Relaxed structures: CdS

In CdS, one Cd atom in 18 was replaced by Al, Ga or In. All runs used one cell of 36 atoms, in which the atoms and the lattice relaxed.

Al substituting for Cd in CdS (P63mc), 1 in 18, relaxed in r2SCAN (VASP):
{"group": "R3m", "cell": {"a": 12.46, "c": 20.36}, "sites": [["Al", "3a", 0, 0, 0.9446], ["Cd", "3a", 0, 0, 0.2786], ["Cd", "3a", 0, 0, 0.6095], ["Cd", "9b", 0.1094, 0.2188, 0.7797], ["Cd", "9b", 0.1106, 0.2212, 0.1097], ["Cd", "9b", 0.111, 0.5555, 0.1108], ["Cd", "18c", 0.0001, 0.3341, 0.2786], ["S", "3a", 0, 0, 0.0573], ["S", "3a", 0, 0, 0.4033], ["S", "3a", 0, 0, 0.7348], ["S", "9b", 0.1005, 0.2009, 0.9079], ["S", "9b", 0.1101, 0.5551, 0.236], ["S", "9b", 0.1108, 0.2215, 0.2353], ["S", "18c", 0.0007, 0.3354, 0.404]]}

Al substituting for Cd in CdS (P63mc), 1 in 18, relaxed in PBEsol (VASP):
{"group": "R3m", "cell": {"a": 12.352, "c": 20.198}, "sites": [["Al", "3a", 0, 0, 0.9449], ["Cd", "3a", 0, 0, 0.2784], ["Cd", "3a", 0, 0, 0.6096], ["Cd", "9b", 0.1094, 0.2188, 0.7799], ["Cd", "9b", 0.1108, 0.2217, 0.1098], ["Cd", "9b", 0.111, 0.5555, 0.1108], ["Cd", "18c", 0.0003, 0.3343, 0.2786], ["S", "3a", 0, 0, 0.0587], ["S", "3a", 0, 0, 0.403], ["S", "3a", 0, 0, 0.7348], ["S", "9b", 0.1016, 0.2032, 0.9077], ["S", "9b", 0.1103, 0.5551, 0.2358], ["S", "9b", 0.1108, 0.2217, 0.2352], ["S", "18c", 0.0008, 0.3354, 0.4039]]}

Ga substituting for Cd in CdS (P63mc), 1 in 18, relaxed in r2SCAN (VASP):
{"group": "R3m", "cell": {"a": 12.471, "c": 20.351}, "sites": [["Cd", "3a", 0, 0, 0.6116], ["Cd", "3a", 0, 0, 0.9434], ["Cd", "9b", 0.1101, 0.2201, 0.1125], ["Cd", "9b", 0.1105, 0.2211, 0.4437], ["Cd", "9b", 0.1109, 0.5554, 0.4443], ["Cd", "18c", 0.0007, 0.3338, 0.9449], ["Ga", "3a", 0, 0, 0.2781], ["S", "3a", 0, 0, 0.0688], ["S", "3a", 0, 0, 0.394], ["S", "3a", 0, 0, 0.7367], ["S", "9b", 0.1031, 0.2061, 0.24], ["S", "9b", 0.1104, 0.5552, 0.5696], ["S", "9b", 0.1109, 0.2218, 0.5691], ["S", "18c", 0.0003, 0.3346, 0.737]]}

Ga substituting for Cd in CdS (P63mc), 1 in 18, relaxed in PBEsol (VASP):
{"group": "R3m", "cell": {"a": 12.361, "c": 20.189}, "sites": [["Cd", "3a", 0, 0, 0.2782], ["Cd", "3a", 0, 0, 0.6101], ["Cd", "9b", 0.1101, 0.2202, 0.7792], ["Cd", "9b", 0.1106, 0.2212, 0.1104], ["Cd", "9b", 0.1109, 0.5555, 0.111], ["Cd", "18c", 0.0005, 0.3336, 0.6117], ["Ga", "3a", 0, 0, 0.9447], ["S", "3a", 0, 0, 0.0614], ["S", "3a", 0, 0, 0.4032], ["S", "3a", 0, 0, 0.7355], ["S", "9b", 0.1038, 0.2076, 0.9064], ["S", "9b", 0.1104, 0.5552, 0.2362], ["S", "9b", 0.1109, 0.2218, 0.2358], ["S", "18c", 0.0003, 0.3345, 0.4037]]}

In substituting for Cd in CdS (P63mc), 1 in 18, relaxed in r2SCAN (VASP):
{"group": "R3m", "cell": {"a": 12.528, "c": 20.435}, "sites": [["Cd", "3a", 0, 0, 0.612], ["Cd", "3a", 0, 0, 0.9438], ["Cd", "9b", 0.1095, 0.5548, 0.1123], ["Cd", "9b", 0.1109, 0.5554, 0.7764], ["Cd", "9b", 0.1111, 0.5555, 0.4445], ["Cd", "18c", 0.0016, 0.334, 0.6116], ["In", "3a", 0, 0, 0.2782], ["S", "3a", 0, 0, 0.0693], ["S", "3a", 0, 0, 0.4038], ["S", "3a", 0, 0, 0.737], ["S", "9b", 0.1108, 0.5554, 0.5698], ["S", "9b", 0.1109, 0.2218, 0.5704], ["S", "9b", 0.111, 0.2219, 0.2361], ["S", "18c", 0.0004, 0.3334, 0.4033]]}
